Magnetic moments of PbFeMoO5 (P-1)

The starting structure is that of PbBiVO5 (P-1), with V replaced by Fe, and Bi replaced by Mo.

Method
VASP relaxed the atoms and the lattice in PBE+U, with PBE PAW potentials (O, Fe_pv, Mo_pv, Pb_d), a 520 eV cutoff, Gaussian smearing of 0.05 eV, U = 5.3 eV on Fe d, U = 4.38 eV on Mo d and 4×3×4 k-points along the computed cell's own vectors. r2SCAN was run once at that geometry, with no U, from the same starting spins. The spins are collinear and spin–orbit coupling is left out, so no moment has an orbital part. An atom's moment is the part within a sphere round it, so the atoms' moments needn't add up to the cell's. In a test, such moments on V to Ni lay typically 0.2 to 0.4 μB from measured ordered moments. In a test, a search of spin orders like the one below ended with antiparallel spins for three in four known antiferromagnets, and with parallel ones for seven in eight ferromagnets.

Computing times, on virtual CPUs of a shared server
Method | k-points | Work | Runs | Total CPU time
PBE+U (VASP) | 4×3×4 | 1 cell of 16 atoms, relaxed | 6 | 3.2 h
r2SCAN (VASP) | 4×3×4 | 1 cell of 16 atoms, fixed geometry | 1 | 66 min
A total includes any relaxation, mostly from another method's geometry, and further runs for band edges, spin states, other properties or references, whose cells and meshes can differ.

The atoms moved far, or the cell changed much in shape, as it relaxed. So its bonds may not be those of the starting structure. The PBE+U formation energy is against the pure elements, each relaxed by the same method but with no U on Fe or Mo. It includes the fitted corrections of Wang et al. (2021) that the Materials Project uses: −0.687 eV for each O, −2.256 eV for each Fe and −3.202 eV for each Mo. In a test on known compounds, such values lay typically 0.05 eV per atom from measured enthalpies, and over 0.18 in one case of ten. It doesn't show whether the crystal is stable against other compounds.

Structure
The crystal is triclinic, P-1 (No. 2), with a = 5.967 Å, b = 7.093 Å, c = 8.173 Å, α = 111.4°, β = 91.3°, γ = 113.0°. These and the sites are of the conventional cell, and the computed one has 16 atoms.

Element | Site | Position | Spin moment in PBE+U (μB) | Spin moment in r2SCAN (μB)
O | 2i | 0.2398, 0.0124, 0.9572 | 0.00 | 0.01
O | 2i | 0.4007, 0.6206, 0.1305 | 0.04 | 0.10
O | 2i | 0.1599, 0.2859, 0.3347 | 0.01 | 0.02
O | 2i | 0.6772, 0.0780, 0.4093 | 0.03 | 0.06
O | 2i | 0.0233, 0.1827, 0.7409 | 0.01 | 0.04
Fe | 2i | 0.3033, 0.8108, 0.3184 | 3.71 | 3.58
Mo | 2i | 0.8939, 0.0385, 0.2571 | 0.05 | 0.04
Pb | 2i | 0.5774, 0.4021, 0.1536 | 0.01 | 0.01

Results
Property | Method and value
Net spin moment of the 16-atom cell | PBE+U gives 8.00 μB, r2SCAN gives 7.99 μB
Formation energy | PBE+U gives −1.800 eV/atom
Volume | PBE+U gives 18.18 Å³ per atom

In PBE+U the state given has parallel spins, and a gap at the computed k-points. Its spins started with sizes of 5 μB on Fe and 1 μB on Mo. The crystal was first relaxed from a start with parallel spins, and one other pattern of signs was then tried at that geometry. The first state is the one given. The other had antiparallel spins that cancel, and lay within 1 meV per atom of Fe of it, above or below. So small a difference leaves the true order open. The relaxation kept the symmetry of the atoms and their starting spins. Any distortions of under 0.02 Å were then averaged out.